Relaxed structures: CdSnO3

The amount of Zr in CdSnO3 was varied, by putting it in place of one Sn atom in cells of 40 and 20 atoms. In each cell the atoms and the lattice relaxed.

CdSnO3 (R-3), relaxed in LAK (VASP):
{"group": "R-3", "cell": {"a": 5.516, "c": 15.261}, "sites": [["Cd", "6c", 0, 0, 0.1351], ["O", "18f", 0.0197, 0.634, 0.9245], ["Sn", "6c", 0, 0, 0.3457]]}

Zr substituting for Sn in CdSnO3 (R-3), 12.5% Zr, relaxed in HSE06 (our DFT code):
{"group": "R3", "cell": {"a": 10.948, "c": 15.058}, "sites": [["Cd", "3a", 0, 0, 0.1354], ["Cd", "3a", 0, 0, 0.8659], ["Cd", "9b", 0.0022, 0.5022, 0.866], ["Cd", "9b", 0.1667, 0.3344, 0.4675], ["O", "9b", 0.009, 0.1899, 0.0749], ["O", "9b", 0.0096, 0.6913, 0.075], ["O", "9b", 0.0158, 0.1568, 0.7423], ["O", "9b", 0.0244, 0.348, 0.591], ["O", "9b", 0.0252, 0.8489, 0.5904], ["O", "9b", 0.1519, 0.6776, 0.59], ["O", "9b", 0.1588, 0.1404, 0.2575], ["O", "9b", 0.1803, 0.028, 0.4109], ["Sn", "3a", 0, 0, 0.6543], ["Sn", "9b", 0.0003, 0.5001, 0.3451], ["Sn", "9b", 0.0022, 0.5012, 0.6541], ["Zr", "3a", 0, 0, 0.3502]]}

Zr substituting for Sn in CdSnO3 (R-3), 12.5% Zr, relaxed in PBEsol (our DFT code):
{"group": "R3", "cell": {"a": 10.98, "c": 14.938}, "sites": [["Cd", "3a", 0, 0, 0.1354], ["Cd", "3a", 0, 0, 0.8663], ["Cd", "9b", 0.0029, 0.5029, 0.8662], ["Cd", "9b", 0.1661, 0.3339, 0.467], ["O", "9b", 0.0099, 0.1902, 0.0762], ["O", "9b", 0.0106, 0.6915, 0.0764], ["O", "9b", 0.0151, 0.156, 0.7437], ["O", "9b", 0.0243, 0.3471, 0.5896], ["O", "9b", 0.0252, 0.848, 0.589], ["O", "9b", 0.1524, 0.6784, 0.5886], ["O", "9b", 0.1571, 0.1394, 0.2566], ["O", "9b", 0.1803, 0.0282, 0.412], ["Sn", "3a", 0, 0, 0.6533], ["Sn", "9b", 0.0003, 0.5001, 0.346], ["Sn", "9b", 0.0019, 0.501, 0.6531], ["Zr", "3a", 0, 0, 0.3516]]}

Zr substituting for Sn in CdSnO3 (R-3), 12.5% Zr, relaxed in r2SCAN (our DFT code):
{"group": "R3", "cell": {"a": 10.974, "c": 15.007}, "sites": [["Cd", "3a", 0, 0, 0.1359], ["Cd", "3a", 0, 0, 0.8656], ["Cd", "9b", 0.0027, 0.5026, 0.8657], ["Cd", "9b", 0.1667, 0.3344, 0.4678], ["O", "9b", 0.0093, 0.1901, 0.0755], ["O", "9b", 0.0101, 0.6916, 0.0756], ["O", "9b", 0.0159, 0.1565, 0.743], ["O", "9b", 0.0247, 0.3478, 0.5903], ["O", "9b", 0.0253, 0.8487, 0.5897], ["O", "9b", 0.1519, 0.6779, 0.5893], ["O", "9b", 0.1585, 0.1397, 0.2568], ["O", "9b", 0.1808, 0.0283, 0.4115], ["Sn", "3a", 0, 0, 0.6537], ["Sn", "9b", 0.0003, 0.5002, 0.3456], ["Sn", "9b", 0.0023, 0.5011, 0.6536], ["Zr", "3a", 0, 0, 0.3513]]}

Zr substituting for Sn in CdSnO3 (R-3), 12.5% Zr, relaxed in LDA (CP2K):
{"group": "R3", "cell": {"a": 10.891, "c": 14.791}, "sites": [["Cd", "3a", 0, 0, 0.1345], ["Cd", "3a", 0, 0, 0.8674], ["Cd", "9b", 0.003, 0.5027, 0.8674], ["Cd", "9b", 0.1667, 0.3342, 0.4658], ["O", "9b", 0.0098, 0.1909, 0.0759], ["O", "9b", 0.0106, 0.6927, 0.0762], ["O", "9b", 0.0163, 0.156, 0.7434], ["O", "9b", 0.0254, 0.3483, 0.5898], ["O", "9b", 0.026, 0.8489, 0.5892], ["O", "9b", 0.1513, 0.6783, 0.5887], ["O", "9b", 0.1572, 0.1384, 0.2568], ["O", "9b", 0.1813, 0.0294, 0.4121], ["Sn", "3a", 0, 0, 0.6524], ["Sn", "9b", 0.0002, 0.5, 0.3468], ["Sn", "9b", 0.0019, 0.501, 0.6522], ["Zr", "3a", 0, 0, 0.3526]]}

Zr substituting for Sn in CdSnO3 (R-3), 25% Zr, relaxed in HSE06 (our DFT code):
20
Lattice="2.7424 -4.7499 0 5.4848 0 0 0 3.1666 10.0298" pbc="T T T"
Sn 2.742 -1.583 0.179
O 7.12 -3.014 1.147
O 4.535 -1.827 1.147
O 2.057 0.091 1.147
Cd 5.485 0 2.018
Cd 5.485 -3.167 2.978
O 3.445 -3.289 3.872
O 6.399 -1.339 3.872
O 3.868 -0.122 3.872
Zr 2.742 -1.583 4.769
Sn 5.485 0 5.231
O 4.383 -1.431 6.167
O 1.79 -0.239 6.167
O 4.797 1.67 6.167
Cd 2.742 1.583 7.031
Cd 2.742 -1.583 8.003
O 6.179 -1.676 8.896
O 3.686 0.237 8.896
O 1.104 1.439 8.896
Sn 5.485 0 9.846

Zr substituting for Sn in CdSnO3 (R-3), 25% Zr, relaxed in PBEsol (our DFT code):
20
Lattice="2.7489 -4.7613 0 5.4978 0 0 0 3.1742 9.948" pbc="T T T"
Sn 2.749 -1.587 0.19
O 7.132 -3.027 1.161
O 4.553 -1.833 1.161
O 2.06 0.098 1.161
Cd 5.498 0 1.999
Cd 5.498 -3.174 2.965
O 3.452 -3.299 3.827
O 6.412 -1.34 3.827
O 3.88 -0.122 3.827
Zr 2.749 -1.587 4.708
Sn 5.498 0 5.207
O 4.381 -1.445 6.128
O 1.809 -0.245 6.128
O 4.805 1.69 6.128
Cd 2.749 1.587 6.97
Cd 2.749 -1.587 7.935
O 6.197 -1.687 8.802
O 3.687 0.238 8.802
O 1.112 1.449 8.802
Sn 5.498 0 9.755

Zr substituting for Sn in CdSnO3 (R-3), 25% Zr, relaxed in r2SCAN (our DFT code):
20
Lattice="2.7491 -4.7616 0 5.4982 0 0 0 3.1744 9.9947" pbc="T T T"
Sn 2.749 -1.587 0.184
O 7.134 -3.021 1.153
O 4.547 -1.835 1.153
O 2.064 0.094 1.153
Cd 5.498 0 2.013
Cd 5.498 -3.174 2.963
O 3.453 -3.302 3.851
O 6.41 -1.339 3.851
O 3.882 -0.12 3.851
Zr 2.749 -1.587 4.737
Sn 5.498 0 5.224
O 4.389 -1.434 6.155
O 1.797 -0.243 6.155
O 4.811 1.678 6.155
Cd 2.749 1.587 7.011
Cd 2.749 -1.587 7.966
O 6.193 -1.683 8.855
O 3.693 0.24 8.855
O 1.11 1.444 8.855
Sn 5.498 0 9.804

Zr substituting for Sn in CdSnO3 (R-3), 25% Zr, relaxed in LAK (VASP):
20
Lattice="2.772 -4.8012 0 5.544 0 0 0 3.2008 10.143" pbc="T T T"
Sn 2.772 -1.6 0.186
O 7.191 -3.037 1.156
O 4.579 -1.856 1.156
O 2.09 0.092 1.156
Cd 5.544 0 2.042
Cd 5.544 -3.201 3.004
O 3.473 -3.329 3.92
O 6.468 -1.343 3.92
O 3.918 -0.129 3.92
Zr 2.772 -1.6 4.806
Sn 5.544 0 5.301
O 4.428 -1.437 6.234
O 1.802 -0.248 6.234
O 4.858 1.685 6.234
Cd 2.772 1.6 7.119
Cd 2.772 -1.6 8.083
O 6.237 -1.695 9.003
O 3.73 0.247 9.003
O 1.121 1.448 9.003
Sn 5.544 0 9.951

Zr substituting for Sn in CdSnO3 (R-3), 25% Zr, relaxed in LDA (CP2K):
20
Lattice="2.7276 -4.7243 0 5.4552 0 0 0 3.1496 9.8517" pbc="T T T"
Sn 2.728 -1.575 0.201
O 7.071 -2.994 1.145
O 4.513 -1.828 1.145
O 2.055 0.098 1.145
Cd 5.455 0 1.959
Cd 5.455 -3.15 2.952
O 3.42 -3.281 3.791
O 6.359 -1.321 3.791
O 3.859 -0.123 3.791
Zr 2.728 -1.575 4.651
Sn 5.455 0 5.172
O 4.344 -1.423 6.069
O 1.788 -0.251 6.069
O 4.779 1.674 6.069
Cd 2.728 1.575 6.888
Cd 2.728 -1.575 7.872
O 6.139 -1.675 8.72
O 3.663 0.246 8.72
O 1.109 1.43 8.72
Sn 5.455 0 9.646
